Relaxed structures: GeSi3C3Sn

In GeSi3C3Sn, every Ge atom was replaced by Nb, Hf or Pb. Each began in the structure of GeSi3C3Sn, and the atoms and the lattice relaxed within its symmetry.

GeSi3C3Sn (Cm), relaxed in PBE (CP2K):
{"group": "Cm", "cell": {"a": 12.634, "b": 3.443, "c": 5.938, "beta": 116.16}, "sites": [["C", "2a", 0.0562, 0, 0.7156], ["C", "2a", 0.0573, 0.5, 0.2289], ["C", "2a", 0.3249, 0, 0.6894], ["Ge", "2a", 0.3149, 0.5, 0.1201], ["Si", "2a", 0.0147, 0, 0.3431], ["Si", "2a", 0.2305, 0, 0.8656], ["Si", "2a", 0.4988, 0, 0.8392], ["Sn", "2a", 0.2528, 0.5, 0.448]]}

HfSi3C3Sn (Cm), relaxed in PBE (CP2K):
{"group": "Cm", "cell": {"a": 14.518, "b": 3.114, "c": 5.454, "beta": 110.05}, "sites": [["C", "2a", 0.052, 0, 0.7618], ["C", "2a", 0.3599, 0, 0.7257], ["C", "2a", 0.4965, 0, 0.2117], ["Hf", "2a", 0.3513, 0.5, 0.0067], ["Si", "2a", 0.0503, 0, 0.4054], ["Si", "2a", 0.1888, 0, 0.8508], ["Si", "2a", 0.4954, 0, 0.8519], ["Sn", "2a", 0.2557, 0.5, 0.436]]}

PbSi3C3Sn (Cm), unstable to distortion according to a learned potential, relaxed in PBE (CP2K):
{"group": "Cm", "cell": {"a": 15.882, "b": 3.17, "c": 5.411, "beta": 107.85}, "sites": [["C", "2a", 0.0313, 0.5, 0.1899], ["C", "2a", 0.0389, 0, 0.708], ["C", "2a", 0.3662, 0, 0.7312], ["Pb", "2a", 0.3561, 0.5, 0.0883], ["Si", "2a", 0.0474, 0, 0.3681], ["Si", "2a", 0.1661, 0, 0.848], ["Si", "2a", 0.4917, 0, 0.8203], ["Sn", "2a", 0.2523, 0.5, 0.4964]]}

NbSi3C3Sn (Cm), held on the lattice of GeSi3C3Sn, relaxed in PBEsol (VASP):
{"group": "Cm", "cell": {"a": 12.525, "b": 3.399, "c": 5.878, "beta": 116.15}, "sites": [["C", "2a", 0.0401, 0, 0.7621], ["C", "2a", 0.0446, 0.5, 0.2486], ["C", "2a", 0.3226, 0, 0.6973], ["Nb", "2a", 0.3546, 0.5, 0.0032], ["Si", "2a", 0.0287, 0, 0.416], ["Si", "2a", 0.2023, 0, 0.8681], ["Si", "2a", 0.4923, 0, 0.8673], ["Sn", "2a", 0.2647, 0.5, 0.3874]]}

NbSi3C3Sn (Cm), held on the lattice of GeSi3C3Sn, relaxed in PBE (CP2K):
{"group": "Cm", "cell": {"a": 12.633, "b": 3.443, "c": 5.938, "beta": 116.16}, "sites": [["C", "2a", 0.0409, 0, 0.7582], ["C", "2a", 0.0486, 0.5, 0.2512], ["C", "2a", 0.3247, 0, 0.7033], ["Nb", "2a", 0.3514, 0.5, 0.0025], ["Si", "2a", 0.0259, 0, 0.4098], ["Si", "2a", 0.2018, 0, 0.8715], ["Si", "2a", 0.4924, 0, 0.8667], ["Sn", "2a", 0.2642, 0.5, 0.3869]]}
